Computed properties of ErScC4 (Pmmm)

This crystal was modelled from ErHfC4 (Pmmm; itself made from ErB2 by substitution) by replacing Hf by Sc.

Structure relaxed by PBEsol in the program VASP. Also run on that structure: r2SCAN (VASP). Relaxed separately: the machine-learned potential PET-OMat-S.

Computing times, on virtual CPUs of a shared server
Method | k-points | One run
PBEsol (VASP) | 15×11×7 | 3.1 min on 16 CPUs
r2SCAN (VASP) | 15×11×7 | 33 min on 4 CPUs
PET-OMat-S | n/a | under 1 s on 1 CPU
One run is the wall time to compute the 6-atom cell from scratch, at fixed geometry with those k-points, plus any analysis of its bands, orbitals and charges, which differs between methods.

The density of states is a broadened average over interpolated bands, and can be 20% or more from the value at the Fermi level itself. The formation energy's elemental references include diamond-cubic C. PBEsol: Without U the 4f levels lie too near the Fermi level. r2SCAN: Without U the 4f levels lie too near the Fermi level. The spins were started parallel, and another order may lie lower.

The crystal is orthorhombic (Pmmm). Its primitive cell in extended XYZ format, in Å:
6
Lattice="0 -2.6954 0 0 0 3.5135 -6.133 0 0" pbc="T T T"
C -3.846 0 1.757
C -4.606 -1.348 1.757
C -1.527 -1.348 1.757
C -2.287 0 1.757
Er 0 0 0
Sc -3.067 -1.348 0

Property | PBEsol | PET-OMat-S | r2SCAN
Formation energy (eV/atom) | −0.046 | 0.079 | n/a
Spin moment per atom (μB) | 0.40 | n/a | 0.47
Volume per atom (Å³) | 9.68 | 9.93 | n/a
Bulk modulus (GPa) | n/a | 171 | n/a
Density of states at E_F (states/eV per atom) | 0.95 | n/a | 0.43

It has no band gap in PBEsol, and the states at the Fermi level are mainly Er f.

At 0 K, PET-OMat-S finds it unstable, with imaginary vibration at the zone centre (down to 186i cm⁻¹).